Relaxed structures: TiPd3

In TiPd3, a fraction x of the Ti atoms was replaced by Zr. Every composition used one cell of 16 atoms with 4 of these sites, and the atoms and the lattice relaxed.

TiPd3 (P63/mmc), relaxed in r2SCAN:
{"group": "P6_3/mmc", "cell": {"a": 5.506, "c": 8.991}, "sites": [["Pd", "6g", 0, 0.5, 0], ["Pd", "6h", 0.1664, 0.3329, 0.75], ["Ti", "2a", 0, 0, 0], ["Ti", "2c", "1/3", "2/3", 0.25]]}

TiPd3 (P63/mmc), relaxed in r2SCAN+SOC:
{"group": "P6_3/mmc", "cell": {"a": 5.506, "c": 8.991}, "sites": [["Pd", "6g", 0, 0.5, 0], ["Pd", "6h", 0.1664, 0.3329, 0.75], ["Ti", "2a", 0, 0, 0], ["Ti", "2c", "1/3", "2/3", 0.25]]}

TiPd3 (P63/mmc), relaxed in HISS:
{"group": "P6_3/mmc", "cell": {"a": 5.485, "c": 8.963}, "sites": [["Pd", "6g", 0, 0.5, 0], ["Pd", "6h", 0.166, 0.332, 0.75], ["Ti", "2a", 0, 0, 0], ["Ti", "2c", "1/3", "2/3", 0.25]]}

TiPd3 (P63/mmc), relaxed in HSE06:
{"group": "P6_3/mmc", "cell": {"a": 5.495, "c": 8.977}, "sites": [["Pd", "6g", 0, 0.5, 0], ["Pd", "6h", 0.1662, 0.3325, 0.75], ["Ti", "2a", 0, 0, 0], ["Ti", "2c", "1/3", "2/3", 0.25]]}

ZrTi3Pd12 (P-3m1), relaxed in PBEsol:
{"group": "P-3m1", "cell": {"a": 5.504, "c": 9.008}, "sites": [["Pd", "3e", 0, 0.5, 0], ["Pd", "3f", 0, 0.5, 0.5], ["Pd", "6i", 0.1681, 0.3362, 0.7467], ["Ti", "1b", 0, 0, 0.5], ["Ti", "2d", "1/3", "2/3", 0.251], ["Zr", "1a", 0, 0, 0]]}

ZrTi3Pd12 (P-3m1), relaxed in r2SCAN+SOC:
{"group": "P-3m1", "cell": {"a": 5.539, "c": 9.08}, "sites": [["Pd", "3e", 0, 0.5, 0], ["Pd", "3f", 0, 0.5, 0.5], ["Pd", "6i", 0.1678, 0.3356, 0.7465], ["Ti", "1b", 0, 0, 0.5], ["Ti", "2d", "1/3", "2/3", 0.2512], ["Zr", "1a", 0, 0, 0]]}

ZrTi3Pd12 (P-3m1), relaxed in HISS:
{"group": "P-3m1", "cell": {"a": 5.517, "c": 9.063}, "sites": [["Pd", "3e", 0, 0.5, 0], ["Pd", "3f", 0, 0.5, 0.5], ["Pd", "6i", 0.1674, 0.3348, 0.7465], ["Ti", "1b", 0, 0, 0.5], ["Ti", "2d", "1/3", "2/3", 0.2518], ["Zr", "1a", 0, 0, 0]]}

ZrTi3Pd12 (P-3m1), relaxed in HSE06:
{"group": "P-3m1", "cell": {"a": 5.527, "c": 9.07}, "sites": [["Pd", "3e", 0, 0.5, 0], ["Pd", "3f", 0, 0.5, 0.5], ["Pd", "6i", 0.1676, 0.3351, 0.7465], ["Ti", "1b", 0, 0, 0.5], ["Ti", "2d", "1/3", "2/3", 0.2515], ["Zr", "1a", 0, 0, 0]]}

ZrTiPd6 (P63/mmc), relaxed in PBEsol:
{"group": "P6_3/mmc", "cell": {"a": 5.543, "c": 9.058}, "sites": [["Pd", "6g", 0, 0.5, 0], ["Pd", "6h", 0.1668, 0.3337, 0.75], ["Ti", "2a", 0, 0, 0], ["Zr", "2c", "1/3", "2/3", 0.25]]}

ZrTiPd6 (P63/mmc), relaxed in r2SCAN+SOC:
{"group": "P6_3/mmc", "cell": {"a": 5.581, "c": 9.124}, "sites": [["Pd", "6g", 0, 0.5, 0], ["Pd", "6h", 0.1666, 0.3331, 0.75], ["Ti", "2a", 0, 0, 0], ["Zr", "2c", "1/3", "2/3", 0.25]]}

ZrTiPd6 (P63/mmc), relaxed in HISS:
{"group": "P6_3/mmc", "cell": {"a": 5.563, "c": 9.098}, "sites": [["Pd", "6g", 0, 0.5, 0], ["Pd", "6h", 0.1661, 0.3323, 0.75], ["Ti", "2a", 0, 0, 0], ["Zr", "2c", "1/3", "2/3", 0.25]]}

ZrTiPd6 (P63/mmc), relaxed in HSE06:
{"group": "P6_3/mmc", "cell": {"a": 5.571, "c": 9.11}, "sites": [["Pd", "6g", 0, 0.5, 0], ["Pd", "6h", 0.1663, 0.3326, 0.75], ["Ti", "2a", 0, 0, 0], ["Zr", "2c", "1/3", "2/3", 0.25]]}

Zr3TiPd12 (P-3m1), relaxed in PBEsol:
{"group": "P-3m1", "cell": {"a": 5.573, "c": 9.134}, "sites": [["Pd", "3e", 0, 0.5, 0], ["Pd", "3f", 0, 0.5, 0.5], ["Pd", "6i", 0.1682, 0.3364, 0.7467], ["Ti", "1b", 0, 0, 0.5], ["Zr", "1a", 0, 0, 0], ["Zr", "2d", "1/3", "2/3", 0.251]]}

Zr3TiPd12 (P-3m1), relaxed in r2SCAN+SOC:
{"group": "P-3m1", "cell": {"a": 5.612, "c": 9.205}, "sites": [["Pd", "3e", 0, 0.5, 0], ["Pd", "3f", 0, 0.5, 0.5], ["Pd", "6i", 0.168, 0.336, 0.7466], ["Ti", "1b", 0, 0, 0.5], ["Zr", "1a", 0, 0, 0], ["Zr", "2d", "1/3", "2/3", 0.2512]]}

Zr3TiPd12 (P-3m1), relaxed in HISS:
{"group": "P-3m1", "cell": {"a": 5.592, "c": 9.192}, "sites": [["Pd", "3e", 0, 0.5, 0], ["Pd", "3f", 0, 0.5, 0.5], ["Pd", "6i", 0.1675, 0.3351, 0.7465], ["Ti", "1b", 0, 0, 0.5], ["Zr", "1a", 0, 0, 0], ["Zr", "2d", "1/3", "2/3", 0.2516]]}

Zr3TiPd12 (P-3m1), relaxed in HSE06:
{"group": "P-3m1", "cell": {"a": 5.599, "c": 9.199}, "sites": [["Pd", "3e", 0, 0.5, 0], ["Pd", "3f", 0, 0.5, 0.5], ["Pd", "6i", 0.1677, 0.3354, 0.7466], ["Ti", "1b", 0, 0, 0.5], ["Zr", "1a", 0, 0, 0], ["Zr", "2d", "1/3", "2/3", 0.2514]]}

ZrPd3 (P63/mmc), relaxed in r2SCAN:
{"group": "P6_3/mmc", "cell": {"a": 5.642, "c": 9.282}, "sites": [["Pd", "6g", 0, 0.5, 0], ["Pd", "6h", 0.1696, 0.3392, 0.75], ["Zr", "2a", 0, 0, 0], ["Zr", "2c", "1/3", "2/3", 0.25]]}

ZrPd3 (P63/mmc), relaxed in r2SCAN+SOC:
{"group": "P6_3/mmc", "cell": {"a": 5.643, "c": 9.279}, "sites": [["Pd", "6g", 0, 0.5, 0], ["Pd", "6h", 0.1696, 0.3393, 0.75], ["Zr", "2a", 0, 0, 0], ["Zr", "2c", "1/3", "2/3", 0.25]]}

ZrPd3 (P63/mmc), relaxed in HISS:
{"group": "P6_3/mmc", "cell": {"a": 5.62, "c": 9.281}, "sites": [["Pd", "6g", 0, 0.5, 0], ["Pd", "6h", 0.1691, 0.3382, 0.75], ["Zr", "2a", 0, 0, 0], ["Zr", "2c", "1/3", "2/3", 0.25]]}

ZrPd3 (P63/mmc), relaxed in HSE06:
{"group": "P6_3/mmc", "cell": {"a": 5.628, "c": 9.282}, "sites": [["Pd", "6g", 0, 0.5, 0], ["Pd", "6h", 0.1692, 0.3384, 0.75], ["Zr", "2a", 0, 0, 0], ["Zr", "2c", "1/3", "2/3", 0.25]]}
